Crystal record: Ni2Ag3 (P-3m1)

Ni2Ag3 was modelled from Ni2In3 (P-3m1) by replacing In by Ag.

Method
We optimised the atoms and lattice with plane-wave PBE in VASP, keeping the symmetry. For comparison we relaxed it with the machine-learned potential PET-OMat-S.

Computing times, on virtual CPUs of a shared server
Method | k-points | One run
PBE (VASP) | 9×9×6 | 2.6 min on 1 CPU
PET-OMat-S | n/a | under 1 s on 1 CPU
One run is the wall time to compute the 5-atom cell from scratch, at fixed geometry with those k-points, plus any analysis of its bands, orbitals and charges, which differs between methods.

The density of states is a broadened average over interpolated bands, and can be 20% or more from the value at the Fermi level itself. The orbitals' densities at the program's own Fermi level add up to more than the PBE density of states. Two such values in three are over 10% too low, and some by half. The spins were started parallel, and another order may lie lower.

Properties
Property | PBE | PET-OMat-S
Formation energy (eV/atom) | 0.353 | 0.350
Spin moment per atom (μB) | 0.05 | n/a
Volume per atom (Å³) | 16.44 | 16.36
Density of states at E_F (states/eV per atom) | 0.95 | n/a

It has no band gap in PBE, and the states at the Fermi level are mainly Ni d.

Stability
At 0 K, PET-OMat-S finds almost no stiffness against one strain. In PBE it is unstable against its elements.

Structure
data_Ni2Ag3
_symmetry_space_group_name_H-M 'P-3m1'
_symmetry_Int_Tables_number 164
_cell_length_a 4.267
_cell_length_b 4.267
_cell_length_c 5.213
_cell_angle_alpha 90
_cell_angle_beta 90
_cell_angle_gamma 120
loop_
_atom_site_label
_atom_site_fract_x
_atom_site_fract_y
_atom_site_fract_z
Ni1 0.3333 0.6667 0.1313
Ag1 0.6667 0.3333 0.3624
Ag2 0 0 0